Relaxed structures: Sc4InN5

Films of Sc4InN5 with (100) faces were cut to different thicknesses. Each has the bulk's composition, and bare surfaces. Indices refer to the conventional cell of the ordered crystal (I4/m). On the cubic axes of the simpler crystal in which Sc and In aren't told apart, (100) is of the type {310}. The in-plane lattice was held at the bulk's, and all atoms relaxed.

The (100) surface of Sc4InN5 (I4/m), 3.6 Å film, relaxed in PBE (VASP):
10
Lattice="7.2149 0 0 0 4.5492 0 0 0 15.882" pbc="T T F"
N 0.001 0 6.402
Sc 0.001 2.275 6.414
Sc 1.484 0 7.942
N 3.607 0 7.941
Sc 5.731 0 7.94
N 1.423 2.275 7.942
In 3.607 2.275 7.941
N 5.792 2.275 7.94
N 7.214 0 9.48
Sc 7.214 2.275 9.468

The (100) surface of Sc4InN5 (I4/m), 7.2 Å film, relaxed in PBE (VASP):
20
Lattice="7.2149 0 0 0 4.5492 0 0 0 19.4895" pbc="T T F"
N 7.019 0 6.286
Sc 7.091 2.275 6.278
N 1.694 2.275 7.177
Sc 1.713 0 7.269
Sc 5.934 0 8.038
In 3.739 2.275 8.126
N 6.001 2.275 8.085
N 3.733 0 8.16
N 0.749 0 9.194
Sc 0.657 2.275 9.301
Sc 2.951 0 10.188
N 2.858 2.275 10.295
N 7.089 2.275 11.329
N 4.821 0 11.405
In 7.083 0 11.363
Sc 4.888 2.275 11.451
Sc 1.895 2.275 12.22
N 1.913 0 12.312
Sc 3.732 0 13.211
N 3.804 2.275 13.203

The (100) surface of Sc4InN5 (I4/m), 10.8 Å film, relaxed in PBE (VASP):
30
Lattice="7.2149 0 0 0 4.5492 0 0 0 23.0969" pbc="T T F"
N 6.688 0 6.575
Sc 6.737 2.275 6.58
Sc 1.454 0 7.329
N 1.418 2.275 7.262
N 3.561 0 8.009
In 3.547 2.275 7.97
Sc 5.723 0 8.467
N 5.829 2.275 8.556
N 0.777 0 9.341
Sc 0.732 2.275 9.444
Sc 2.903 0 10.136
N 2.843 2.275 10.207
N 4.995 0 10.756
Sc 5.034 2.275 10.791
In 0 0 11.548
N 0 2.275 11.548
N 2.22 0 12.341
Sc 2.181 2.275 12.306
N 4.372 2.275 12.89
Sc 4.312 0 12.961
Sc 6.483 2.275 13.653
N 6.437 0 13.756
N 1.386 2.275 14.541
Sc 1.492 0 14.629
N 3.654 0 15.088
In 3.668 2.275 15.127
Sc 5.76 0 15.768
N 5.797 2.275 15.835
N 0.527 0 16.522
Sc 0.478 2.275 16.517

The (100) surface of Sc4InN5 (I4/m), 14.4 Å film, relaxed in PBE (VASP):
40
Lattice="7.2149 0 0 0 4.5492 0 0 0 26.7043" pbc="T T F"
N 6.697 0 6.572
Sc 6.748 2.275 6.573
N 1.431 2.275 7.246
Sc 1.467 0 7.321
N 3.57 0 8.01
In 3.557 2.275 7.97
Sc 5.733 0 8.452
N 5.836 2.275 8.544
N 0.783 0 9.337
Sc 0.736 2.275 9.44
Sc 2.916 0 10.124
N 2.853 2.275 10.189
N 4.992 0 10.789
Sc 5.043 2.275 10.817
In 7.195 0 11.523
N 7.208 2.275 11.526
N 2.235 0 12.34
Sc 2.177 2.275 12.293
N 4.382 2.275 12.904
Sc 4.338 0 12.98
Sc 6.484 2.275 13.724
N 6.441 0 13.8
Sc 1.431 0 14.412
N 1.372 2.275 14.364
N 3.615 0 15.178
In 3.627 2.275 15.182
Sc 5.779 0 15.887
N 5.83 2.275 15.915
N 0.755 0 16.516
Sc 0.691 2.275 16.58
Sc 2.871 0 17.264
N 2.824 2.275 17.367
N 4.987 0 18.161
Sc 5.089 2.275 18.252
In 0.05 0 18.735
N 0.037 2.275 18.694
Sc 2.141 2.275 19.383
N 2.176 0 19.458
Sc 4.074 0 20.132
N 4.125 2.275 20.133
